Relaxed structures: Co5Al4Ge

In Co5Al4Ge, one Co atom in 20 (site 2 of 3) was replaced by Fe, Ni or Au. All runs used one cell of 40 atoms, in which the atoms and the lattice relaxed.

Fe substituting for Co (site 2 of 3) in Co5Al4Ge (P4/mmm), 1 in 20, spin-polarized, relaxed in PBEsol:
{"group": "I4mm", "cell": {"a": 5.675, "c": 28.209}, "sites": [["Al", "8c", 0.2487, 0.2487, 0.0502], ["Al", "8c", 0.249, 0.249, 0.1489], ["Al", "8c", 0.2498, 0.2498, 0.4502], ["Al", "8c", 0.25, 0.25, 0.8508], ["Co", "2a", 0, 0, 0.2022], ["Co", "2a", 0, 0, 0.2981], ["Co", "2a", 0, 0, 0.4], ["Co", "2a", 0, 0, 0.5003], ["Co", "2a", 0, 0, 0.5999], ["Co", "2a", 0, 0, 0.7013], ["Co", "2a", 0, 0, 0.7982], ["Co", "2a", 0, 0, 0.9001], ["Co", "2a", 0, 0, 0.9995], ["Co", "4b", 0, 0.5, 0.1], ["Co", "4b", 0, 0.5, 0.202], ["Co", "4b", 0, 0.5, 0.2983], ["Co", "4b", 0, 0.5, 0.4], ["Co", "4b", 0, 0.5, 0.4999], ["Fe", "2a", 0, 0, 0.1002], ["Ge", "8c", 0.2497, 0.2497, 0.75]]}

Ni substituting for Co (site 2 of 3) in Co5Al4Ge (P4/mmm), 1 in 20, spin-polarized, relaxed in PBEsol:
{"group": "I4mm", "cell": {"a": 5.672, "c": 28.325}, "sites": [["Al", "8c", 0.2486, 0.2486, 0.5496], ["Al", "8c", 0.2487, 0.2487, 0.6493], ["Al", "8c", 0.2497, 0.2497, 0.95], ["Al", "8c", 0.25, 0.25, 0.8509], ["Co", "2a", 0, 0, 0.202], ["Co", "2a", 0, 0, 0.2987], ["Co", "2a", 0, 0, 0.4], ["Co", "2a", 0, 0, 0.4994], ["Co", "2a", 0, 0, 0.5998], ["Co", "2a", 0, 0, 0.7023], ["Co", "2a", 0, 0, 0.7985], ["Co", "2a", 0, 0, 0.8999], ["Co", "2a", 0, 0, 0.9999], ["Co", "4b", 0, 0.5, 0.0998], ["Co", "4b", 0, 0.5, 0.2017], ["Co", "4b", 0, 0.5, 0.2984], ["Co", "4b", 0, 0.5, 0.4001], ["Co", "4b", 0, 0.5, 0.4999], ["Ge", "8c", 0.2498, 0.2498, 0.2501], ["Ni", "2a", 0, 0, 0.0997]]}

Au substituting for Co (site 2 of 3) in Co5Al4Ge (P4/mmm), 1 in 20, spin-polarized, relaxed in PBEsol:
{"group": "I4mm", "cell": {"a": 5.709, "c": 28.475}, "sites": [["Al", "8c", 0.2393, 0.2393, 0.6518], ["Al", "8c", 0.24, 0.24, 0.547], ["Al", "8c", 0.2485, 0.2485, 0.9488], ["Al", "8c", 0.2499, 0.2499, 0.3509], ["Au", "2a", 0, 0, 0.0998], ["Co", "2a", 0, 0, 0.2032], ["Co", "2a", 0, 0, 0.2994], ["Co", "2a", 0, 0, 0.3993], ["Co", "2a", 0, 0, 0.4962], ["Co", "2a", 0, 0, 0.5995], ["Co", "2a", 0, 0, 0.7059], ["Co", "2a", 0, 0, 0.7995], ["Co", "2a", 0, 0, 0.899], ["Co", "2a", 0, 0, 0.9991], ["Co", "4b", 0, 0.5, 0.0998], ["Co", "4b", 0, 0.5, 0.2032], ["Co", "4b", 0, 0.5, 0.299], ["Co", "4b", 0, 0.5, 0.3994], ["Co", "4b", 0, 0.5, 0.4984], ["Ge", "8c", 0.2486, 0.2486, 0.2514]]}
